Relaxed structures: ZrN

One point defect at a time was put into strained ZrN: N vacancy; Zr vacancy. The perfect cell has 36 atoms. Its lattice was held, and the atoms relaxed.

ZrN (P63/mmc), under +1.5% of biaxial strain in the (0001) plane, relaxed in PBEsol (VASP):
{"group": "P6_3/mmc", "cell": {"a": 3.213, "c": 5.406}, "sites": [["N", "2a", 0, 0, 0], ["Zr", "2d", "1/3", "2/3", 0.75]]}

A neutral N vacancy in ZrN (P63/mmc), under +1.5% of biaxial strain in the (0001) plane, 36-atom cell, relaxed in PBEsol (VASP):
{"group": "R-3m", "cell": {"a": 9.638, "c": 16.217}, "sites": [["N", "3b", 0, 0, 0.5], ["N", "6c", 0, 0, 0.1605], ["N", "6c", 0, 0, 0.3321], ["N", "18f", 0, 0.3346, 0], ["N", "18g", 0, 0.3325, 0.5], ["Zr", "18h", 0.1059, 0.5529, 0.5818], ["Zr", "18h", 0.1105, 0.5553, 0.2507], ["Zr", "18h", 0.1107, 0.5553, 0.9156]]}

A neutral Zr vacancy in ZrN (P63/mmc), under +1.5% of biaxial strain in the (0001) plane, 36-atom cell, relaxed in PBEsol (VASP):
{"group": "R3m", "cell": {"a": 9.638, "c": 16.217}, "sites": [["N", "9b", 0.2152, 0.4304, 0.942], ["N", "9b", 0.2155, 0.431, 0.1144], ["N", "9b", 0.2204, 0.4407, 0.2789], ["N", "9b", 0.2204, 0.4408, 0.4433], ["N", "9b", 0.2217, 0.4434, 0.7774], ["N", "9b", 0.2222, 0.4444, 0.6103], ["Zr", "3a", 0, 0, 0.0286], ["Zr", "3a", 0, 0, 0.693], ["Zr", "9b", 0.1085, 0.217, 0.1978], ["Zr", "9b", 0.109, 0.2179, 0.5257], ["Zr", "9b", 0.1097, 0.2194, 0.8597], ["Zr", "18c", 0.0062, 0.3348, 0.0281]]}
